Relaxed structures: Zr2TiN

Films of Zr2TiN with (11-20) faces were cut to different thicknesses. Each has the bulk's composition, and bare surfaces. Indices refer to the conventional cell of the ordered crystal (P63/mmc). The in-plane lattice was held at the bulk's, and all atoms relaxed.

The (11-20) surface of Zr2TiN (P63/mmc), 4.8 Å film, relaxed in r2SCAN:
24
Lattice="15.131 0 0 0 5.5477 0 0 0 16.1727" pbc="T T F"
Zr 8.757 1.062 6.514
Zr 13.94 1.062 6.514
Zr 1.191 4.486 6.514
Zr 6.374 4.486 6.514
N 0 2.774 6.592
N 7.566 2.774 6.592
Ti 3.783 1.153 6.767
Ti 11.348 4.395 6.767
N 0 0 8.086
N 7.566 0 8.086
Ti 11.348 1.721 8.086
Zr 1.343 1.85 8.086
Zr 6.222 1.85 8.086
Zr 8.909 3.698 8.086
Zr 13.788 3.698 8.086
Ti 3.783 3.827 8.086
Ti 3.783 1.153 9.406
Ti 11.348 4.395 9.406
N 0 2.774 9.581
N 7.566 2.774 9.581
Zr 8.757 1.062 9.659
Zr 13.94 1.062 9.659
Zr 1.191 4.486 9.659
Zr 6.374 4.486 9.659

The (11-20) surface of Zr2TiN (P63/mmc), 4.8 Å film, relaxed in PBEsol:
24
Lattice="14.9984 0 0 0 5.4952 0 0 0 16.1727" pbc="T T F"
Zr 8.681 1.036 6.534
Zr 13.817 1.036 6.534
Zr 1.182 4.459 6.534
Zr 6.318 4.459 6.534
N 0 2.748 6.585
N 7.499 2.748 6.585
Ti 3.75 1.222 6.8
Ti 11.249 4.274 6.8
N 0 0 8.086
N 7.499 0 8.086
Ti 11.249 1.564 8.086
Zr 1.326 1.833 8.086
Zr 6.174 1.833 8.086
Zr 8.825 3.662 8.086
Zr 13.673 3.662 8.086
Ti 3.75 3.932 8.086
Ti 3.75 1.222 9.373
Ti 11.249 4.274 9.373
Zr 8.681 1.036 9.639
Zr 13.817 1.036 9.639
N 0 2.748 9.588
N 7.499 2.748 9.588
Zr 1.182 4.459 9.639
Zr 6.318 4.459 9.639

The (11-20) surface of Zr2TiN (P63/mmc), 6.3 Å film, relaxed in r2SCAN:
32
Lattice="15.131 0 0 0 5.5477 0 0 0 17.759" pbc="T T F"
Zr 8.794 1.112 6.462
Zr 13.903 1.112 6.462
Zr 1.228 4.435 6.462
Zr 6.337 4.435 6.462
N 0 2.774 6.615
N 7.566 2.774 6.615
Ti 3.783 1.004 6.86
Ti 11.348 4.543 6.86
N 0 0 7.941
N 7.566 0 7.941
Zr 1.326 1.838 8.128
Zr 6.239 1.838 8.128
Ti 11.348 1.809 8.066
Ti 3.783 3.738 8.066
Zr 8.892 3.71 8.128
Zr 13.805 3.71 8.128
Zr 8.892 0.936 9.631
Zr 13.805 0.936 9.631
Zr 1.326 4.612 9.631
Zr 6.239 4.612 9.631
Ti 3.783 0.965 9.693
Ti 11.348 4.583 9.693
N 0 2.774 9.818
N 7.566 2.774 9.818
Ti 11.348 1.769 10.899
Ti 3.783 3.778 10.899
N 0 0 11.144
N 7.566 0 11.144
Zr 1.228 1.662 11.297
Zr 6.337 1.662 11.297
Zr 8.794 3.886 11.297
Zr 13.903 3.886 11.297

The (11-20) surface of Zr2TiN (P63/mmc), 6.3 Å film, relaxed in PBEsol:
32
Lattice="14.9984 0 0 0 5.4952 0 0 0 17.759" pbc="T T F"
Zr 8.707 1.078 6.481
Zr 13.79 1.078 6.481
Zr 1.208 4.418 6.481
Zr 6.291 4.418 6.481
N 0 2.748 6.606
N 7.499 2.748 6.606
Ti 3.75 0.969 6.935
Ti 11.249 4.526 6.935
N 0 0 7.968
N 7.499 0 7.968
Zr 1.302 1.835 8.143
Zr 6.197 1.835 8.143
Ti 11.249 1.762 8.072
Ti 3.75 3.733 8.072
Zr 8.801 3.66 8.143
Zr 13.697 3.66 8.143
Zr 8.801 0.912 9.616
Zr 13.697 0.912 9.616
Zr 1.302 4.583 9.616
Zr 6.197 4.583 9.616
Ti 3.75 0.986 9.687
Ti 11.249 4.51 9.687
N 0 2.748 9.791
N 7.499 2.748 9.791
Ti 11.249 1.779 10.824
Ti 3.75 3.717 10.824
N 0 0 11.153
N 7.499 0 11.153
Zr 1.208 1.67 11.278
Zr 6.291 1.67 11.278
Zr 8.707 3.825 11.278
Zr 13.79 3.825 11.278
